Tetragonal AgCu2Ga from first principles

The starting structure is that of NiZn (P4/mmm), with Zn replaced by equal parts of Ag and Ga and Ni replaced by Cu in one ordered arrangement.

How was it computed?
r2SCAN: meta-GGA DFT (VASP), gave the structure
PBEsol: plane-wave DFT (VASP), relaxed for itself
MACE-MPA-0: machine-learned potential, relaxed for itself

Computing times, on virtual CPUs of a shared AMD EPYC server
Method | k-points | One run
r2SCAN (VASP) | 13×13×6 | not given
r2SCAN (GPAW) | 13×13×6 | 1.9 min on 4 CPUs
PBEsol (VASP) | 13×13×6 | not given
r2SCAN+D4 (VASP) | 13×13×6 | not given
MACE-MPA-0 | n/a | under 1 s on 1 CPU
One run is the wall time to compute the 4-atom cell from scratch, at fixed geometry with those k-points, plus any analysis of its bands, orbitals and charges, which differs between methods.

A machine-learned potential finds that this structure, once disturbed, distorts and gains at least 10 meV per atom. The Fermi velocity is from interpolated bands, which at times puts it 10 to 20% too low. The density of states is a broadened average over interpolated bands, and can be 20% or more from the value at the Fermi level itself.

What does the calculation predict?
Property | r2SCAN | PBEsol | MACE-MPA-0
Formation energy (eV/atom) | 0.002 | −0.026 | −0.021
Volume per atom (Å³) | 13.74 | 13.51 | 14.35
Bulk modulus (GPa) | n/a | n/a | 103
Density of states at E_F (states/eV per atom) | 0.25 | 0.27 | n/a
Highest phonon at Γ (cm⁻¹) | n/a | 199 | 172
Mean Fermi velocity (10⁵ m/s) | 11.0 | 10.6 | n/a

It has no band gap in r2SCAN.

What is known of its stability?
At 0 K, PBEsol finds no imaginary vibration at the zone centre, though MACE-MPA-0 finds a vibration that is very soft or unstable.

Where are the atoms?
The crystal is tetragonal (P4/mmm). Its primitive cell in JSON:
{"lattice_angstrom": [[2.9566, 0.0, 0.0], [0.0, 2.9566, 0.0], [0.0, 0.0, 6.2891]], "species": ["Cu", "Cu", "Ga", "Ag"], "fractional": [[0.0, 0.0, 0.774], [0.0, 0.0, 0.226], [0.5, 0.5, 0.0], [0.5, 0.5, 0.5]]}